GeTiN2O (P21)

GeTiN2O was modelled from GeSiN2O (P21; itself made from Si2N2O by substitution) by replacing Si by Ti.

Method
Structure relaxed by PBEsol in the program VASP. Also run on that structure: the hybrid r2SCANh (VASP) and local-orbital PBE+U (SIESTA; U = 2.5 eV on Ti 3d). Relaxed separately: the machine-learned potential SevenNet-0.

Computing times, on virtual CPUs of a shared server
Method | k-points | One run
PBEsol (VASP) | 5×5×5 | not given
PBE+U (SIESTA) | 5×5×5 | 1.8 min on 4 CPUs
r2SCAN (VASP) | 5×5×5 | not given
r2SCANh (VASP) | 3×3×3 | not given
SevenNet-0 | n/a | under 1 s on 1 CPU
One run is the wall time to compute the 10-atom cell from scratch, at fixed geometry with those k-points, plus any analysis of its bands, orbitals and charges, which differs between methods.

In PBEsol, the conduction edge lies off the points of symmetry and was only roughly located, which at times puts the electron mass 10% or more off.

Structure
{"space_group": "P21 (No. 4)", "abc_angstrom": [5.741, 5.224, 5.774], "angles": [90, 117.41, 90], "sites": [["N", "2a", 0.1048, 0.1159, 0.665], ["N", "2a", 0.6577, 0.1126, 0.0993], ["O", "2a", 0.2161, 0.2226, 0.1997], ["Ti", "2a", 0.0142, 0.7713, 0.6739], ["Ge", "2a", 0.6633, 0.7703, 0.0298]]}

Ti has 3 N at 1.88 to 1.93 and 1 O at 1.80 Å; Ge has 3 N at 1.83 to 1.84 and 1 O at 1.77 Å.

Properties
Property | Method and value
Band gap (eV) | PBEsol gives 2.51, r2SCANh gives 3.71, PBE+U gives 2.74
Formation energy (eV/atom) | PBEsol gives −1.260, SevenNet-0 gives −1.238
Volume per atom (Å³) | PBEsol gives 15.37, SevenNet-0 gives 15.72
Bulk modulus (GPa) | SevenNet-0 gives 80
Harmonic-mean electron mass (m_e) | PBEsol gives 3.058

In PBEsol the gap is indirect; the valence edge is mainly N p; the conduction edge is mainly Ti d.

Stability
At 0 K, SevenNet-0 finds no imaginary vibration in a supercell of 80 atoms.